Relaxed structures: In2Al2NSb3

In In2Al2NSb3, every Al atom was replaced by B or Ga. Each began in the structure of In2Al2NSb3, and the atoms and the lattice relaxed within its symmetry.

In2Al2NSb3 (P3m1), relaxed in LDA (VASP):
{"group": "P3m1", "cell": {"a": 4.166, "c": 13.949}, "sites": [["Al", "1b", "1/3", "2/3", 0.4933], ["Al", "1c", "2/3", "1/3", 0.7548], ["In", "1b", "1/3", "2/3", 0.0377], ["In", "1c", "2/3", "1/3", 0.2221], ["N", "1b", "1/3", "2/3", 0.1895], ["Sb", "1b", "1/3", "2/3", 0.6844], ["Sb", "1c", "2/3", "1/3", 0.4244], ["Sb", "1c", "2/3", "1/3", 0.9439]]}

In2Al2NSb3 (P3m1), relaxed in SCAN+rVV10 (VASP):
{"group": "P3m1", "cell": {"a": 4.199, "c": 13.998}, "sites": [["Al", "1b", "1/3", "2/3", 0.4935], ["Al", "1c", "2/3", "1/3", 0.7544], ["In", "1b", "1/3", "2/3", 0.0364], ["In", "1c", "2/3", "1/3", 0.2226], ["N", "1b", "1/3", "2/3", 0.1891], ["Sb", "1b", "1/3", "2/3", 0.6848], ["Sb", "1c", "2/3", "1/3", 0.4253], ["Sb", "1c", "2/3", "1/3", 0.9438]]}

In2Al2NSb3 (P3m1), relaxed in HSEsol (our DFT code):
{"group": "P3m1", "cell": {"a": 4.169, "c": 13.941}, "sites": [["Al", "1b", "1/3", "2/3", 0.4938], ["Al", "1c", "2/3", "1/3", 0.7545], ["In", "1b", "1/3", "2/3", 0.0368], ["In", "1c", "2/3", "1/3", 0.2227], ["N", "1b", "1/3", "2/3", 0.1887], ["Sb", "1b", "1/3", "2/3", 0.6847], ["Sb", "1c", "2/3", "1/3", 0.4251], ["Sb", "1c", "2/3", "1/3", 0.9436]]}

In2B2NSb3 (P3m1), unstable to distortion according to a learned potential, relaxed in PBEsol (our DFT code):
{"group": "P3m1", "cell": {"a": 3.556, "c": 15.224}, "sites": [["B", "1b", "1/3", "2/3", 0.5087], ["B", "1c", "2/3", "1/3", 0.7121], ["In", "1b", "1/3", "2/3", 0.0738], ["In", "1c", "2/3", "1/3", 0.2652], ["N", "1b", "1/3", "2/3", 0.2205], ["Sb", "1b", "1/3", "2/3", 0.6571], ["Sb", "1c", "2/3", "1/3", 0.4535], ["Sb", "1c", "2/3", "1/3", 0.8591]]}

In2B2NSb3 (P3m1), unstable to distortion according to a learned potential, relaxed in LDA (VASP):
{"group": "P3m1", "cell": {"a": 3.537, "c": 15.096}, "sites": [["B", "1b", "1/3", "2/3", 0.5084], ["B", "1c", "2/3", "1/3", 0.7131], ["In", "1b", "1/3", "2/3", 0.0733], ["In", "1c", "2/3", "1/3", 0.2643], ["N", "1b", "1/3", "2/3", 0.22], ["Sb", "1b", "1/3", "2/3", 0.6574], ["Sb", "1c", "2/3", "1/3", 0.4525], ["Sb", "1c", "2/3", "1/3", 0.8609]]}

In2B2NSb3 (P3m1), unstable to distortion according to a learned potential, relaxed in SCAN+rVV10 (VASP):
{"group": "P3m1", "cell": {"a": 3.57, "c": 15.505}, "sites": [["B", "1b", "1/3", "2/3", 0.5072], ["B", "1c", "2/3", "1/3", 0.7083], ["In", "1b", "1/3", "2/3", 0.0812], ["In", "1c", "2/3", "1/3", 0.2687], ["N", "1b", "1/3", "2/3", 0.2245], ["Sb", "1b", "1/3", "2/3", 0.6537], ["Sb", "1c", "2/3", "1/3", 0.453], ["Sb", "1c", "2/3", "1/3", 0.8533]]}

In2B2NSb3 (P3m1), unstable to distortion according to a learned potential, relaxed in HSE06 (our DFT code):
{"group": "P3m1", "cell": {"a": 3.567, "c": 15.458}, "sites": [["B", "1b", "1/3", "2/3", 0.5078], ["B", "1c", "2/3", "1/3", 0.7077], ["In", "1b", "1/3", "2/3", 0.0805], ["In", "1c", "2/3", "1/3", 0.2687], ["N", "1b", "1/3", "2/3", 0.2242], ["Sb", "1b", "1/3", "2/3", 0.6542], ["Sb", "1c", "2/3", "1/3", 0.4544], ["Sb", "1c", "2/3", "1/3", 0.8525]]}

In2B2NSb3 (P3m1), unstable to distortion according to a learned potential, relaxed in HSEsol (our DFT code):
{"group": "P3m1", "cell": {"a": 3.538, "c": 15.235}, "sites": [["B", "1b", "1/3", "2/3", 0.508], ["B", "1c", "2/3", "1/3", 0.7099], ["In", "1b", "1/3", "2/3", 0.0777], ["In", "1c", "2/3", "1/3", 0.267], ["N", "1b", "1/3", "2/3", 0.2223], ["Sb", "1b", "1/3", "2/3", 0.6555], ["Sb", "1c", "2/3", "1/3", 0.4536], ["Sb", "1c", "2/3", "1/3", 0.8561]]}

In2Ga2NSb3 (P3m1), relaxed in r2SCAN (our DFT code):
{"group": "P3m1", "cell": {"a": 4.203, "c": 13.989}, "sites": [["Ga", "1b", "1/3", "2/3", 0.4948], ["Ga", "1c", "2/3", "1/3", 0.7535], ["In", "1b", "1/3", "2/3", 0.0355], ["In", "1c", "2/3", "1/3", 0.2222], ["N", "1b", "1/3", "2/3", 0.1888], ["Sb", "1b", "1/3", "2/3", 0.6857], ["Sb", "1c", "2/3", "1/3", 0.4276], ["Sb", "1c", "2/3", "1/3", 0.9419]]}

In2Ga2NSb3 (P3m1), relaxed in PBEsol (our DFT code):
{"group": "P3m1", "cell": {"a": 4.176, "c": 13.973}, "sites": [["Ga", "1b", "1/3", "2/3", 0.4947], ["Ga", "1c", "2/3", "1/3", 0.7537], ["In", "1b", "1/3", "2/3", 0.0368], ["In", "1c", "2/3", "1/3", 0.2217], ["N", "1b", "1/3", "2/3", 0.1896], ["Sb", "1b", "1/3", "2/3", 0.685], ["Sb", "1c", "2/3", "1/3", 0.4269], ["Sb", "1c", "2/3", "1/3", 0.9416]]}

In2Ga2NSb3 (P3m1), relaxed in LDA (VASP):
{"group": "P3m1", "cell": {"a": 4.139, "c": 13.857}, "sites": [["Ga", "1b", "1/3", "2/3", 0.4947], ["Ga", "1c", "2/3", "1/3", 0.7538], ["In", "1b", "1/3", "2/3", 0.0367], ["In", "1c", "2/3", "1/3", 0.222], ["N", "1b", "1/3", "2/3", 0.1897], ["Sb", "1b", "1/3", "2/3", 0.6849], ["Sb", "1c", "2/3", "1/3", 0.4267], ["Sb", "1c", "2/3", "1/3", 0.9415]]}

In2Ga2NSb3 (P3m1), relaxed in SCAN+rVV10 (VASP):
{"group": "P3m1", "cell": {"a": 4.177, "c": 13.928}, "sites": [["Ga", "1b", "1/3", "2/3", 0.4938], ["Ga", "1c", "2/3", "1/3", 0.7547], ["In", "1b", "1/3", "2/3", 0.0357], ["In", "1c", "2/3", "1/3", 0.2219], ["N", "1b", "1/3", "2/3", 0.1892], ["Sb", "1b", "1/3", "2/3", 0.6854], ["Sb", "1c", "2/3", "1/3", 0.4266], ["Sb", "1c", "2/3", "1/3", 0.9426]]}

In2Ga2NSb3 (P3m1), relaxed in HSE06 (our DFT code):
{"group": "P3m1", "cell": {"a": 4.198, "c": 14.002}, "sites": [["Ga", "1b", "1/3", "2/3", 0.4948], ["Ga", "1c", "2/3", "1/3", 0.7538], ["In", "1b", "1/3", "2/3", 0.0358], ["In", "1c", "2/3", "1/3", 0.2224], ["N", "1b", "1/3", "2/3", 0.1883], ["Sb", "1b", "1/3", "2/3", 0.6855], ["Sb", "1c", "2/3", "1/3", 0.4271], ["Sb", "1c", "2/3", "1/3", 0.9422]]}

In2Ga2NSb3 (P3m1), relaxed in HSEsol (our DFT code):
{"group": "P3m1", "cell": {"a": 4.15, "c": 13.875}, "sites": [["Ga", "1b", "1/3", "2/3", 0.4948], ["Ga", "1c", "2/3", "1/3", 0.7539], ["In", "1b", "1/3", "2/3", 0.0361], ["In", "1c", "2/3", "1/3", 0.2224], ["N", "1b", "1/3", "2/3", 0.1888], ["Sb", "1b", "1/3", "2/3", 0.6852], ["Sb", "1c", "2/3", "1/3", 0.4268], ["Sb", "1c", "2/3", "1/3", 0.9419]]}

In2Ga2NSb3 (P3m1), held on the lattice of In2Al2NSb3, relaxed in r2SCAN (our DFT code):
{"group": "P3m1", "cell": {"a": 4.222, "c": 14.042}, "sites": [["Ga", "1b", "1/3", "2/3", 0.4948], ["Ga", "1c", "2/3", "1/3", 0.7536], ["In", "1b", "1/3", "2/3", 0.0353], ["In", "1c", "2/3", "1/3", 0.2221], ["N", "1b", "1/3", "2/3", 0.1883], ["Sb", "1b", "1/3", "2/3", 0.6859], ["Sb", "1c", "2/3", "1/3", 0.4279], ["Sb", "1c", "2/3", "1/3", 0.9421]]}

In2Ga2NSb3 (P3m1), held on the lattice of In2Al2NSb3, relaxed in PBEsol (our DFT code):
{"group": "P3m1", "cell": {"a": 4.195, "c": 14.035}, "sites": [["Ga", "1b", "1/3", "2/3", 0.4948], ["Ga", "1c", "2/3", "1/3", 0.7538], ["In", "1b", "1/3", "2/3", 0.0366], ["In", "1c", "2/3", "1/3", 0.2217], ["N", "1b", "1/3", "2/3", 0.189], ["Sb", "1b", "1/3", "2/3", 0.6852], ["Sb", "1c", "2/3", "1/3", 0.4271], ["Sb", "1c", "2/3", "1/3", 0.9417]]}

In2Ga2NSb3 (P3m1), held on the lattice of In2Al2NSb3, relaxed in LDA (VASP):
{"group": "P3m1", "cell": {"a": 4.166, "c": 13.949}, "sites": [["Ga", "1b", "1/3", "2/3", 0.4948], ["Ga", "1c", "2/3", "1/3", 0.7538], ["In", "1b", "1/3", "2/3", 0.0364], ["In", "1c", "2/3", "1/3", 0.222], ["N", "1b", "1/3", "2/3", 0.1888], ["Sb", "1b", "1/3", "2/3", 0.6852], ["Sb", "1c", "2/3", "1/3", 0.4271], ["Sb", "1c", "2/3", "1/3", 0.9418]]}

In2Ga2NSb3 (P3m1), held on the lattice of In2Al2NSb3, relaxed in SCAN+rVV10 (VASP):
{"group": "P3m1", "cell": {"a": 4.2, "c": 13.999}, "sites": [["Ga", "1b", "1/3", "2/3", 0.494], ["Ga", "1c", "2/3", "1/3", 0.7548], ["In", "1b", "1/3", "2/3", 0.0355], ["In", "1c", "2/3", "1/3", 0.222], ["N", "1b", "1/3", "2/3", 0.1886], ["Sb", "1b", "1/3", "2/3", 0.6856], ["Sb", "1c", "2/3", "1/3", 0.4268], ["Sb", "1c", "2/3", "1/3", 0.9427]]}

In2Ga2NSb3 (P3m1), held on the lattice of In2Al2NSb3, relaxed in HSE06 (our DFT code):
{"group": "P3m1", "cell": {"a": 4.21, "c": 14.038}, "sites": [["Ga", "1b", "1/3", "2/3", 0.4948], ["Ga", "1c", "2/3", "1/3", 0.7539], ["In", "1b", "1/3", "2/3", 0.0357], ["In", "1c", "2/3", "1/3", 0.2223], ["N", "1b", "1/3", "2/3", 0.1879], ["Sb", "1b", "1/3", "2/3", 0.6857], ["Sb", "1c", "2/3", "1/3", 0.4273], ["Sb", "1c", "2/3", "1/3", 0.9424]]}

In2Ga2NSb3 (P3m1), held on the lattice of In2Al2NSb3, relaxed in HSEsol (our DFT code):
{"group": "P3m1", "cell": {"a": 4.17, "c": 13.942}, "sites": [["Ga", "1b", "1/3", "2/3", 0.4949], ["Ga", "1c", "2/3", "1/3", 0.7539], ["In", "1b", "1/3", "2/3", 0.0359], ["In", "1c", "2/3", "1/3", 0.2224], ["N", "1b", "1/3", "2/3", 0.1882], ["Sb", "1b", "1/3", "2/3", 0.6854], ["Sb", "1c", "2/3", "1/3", 0.427], ["Sb", "1c", "2/3", "1/3", 0.9422]]}
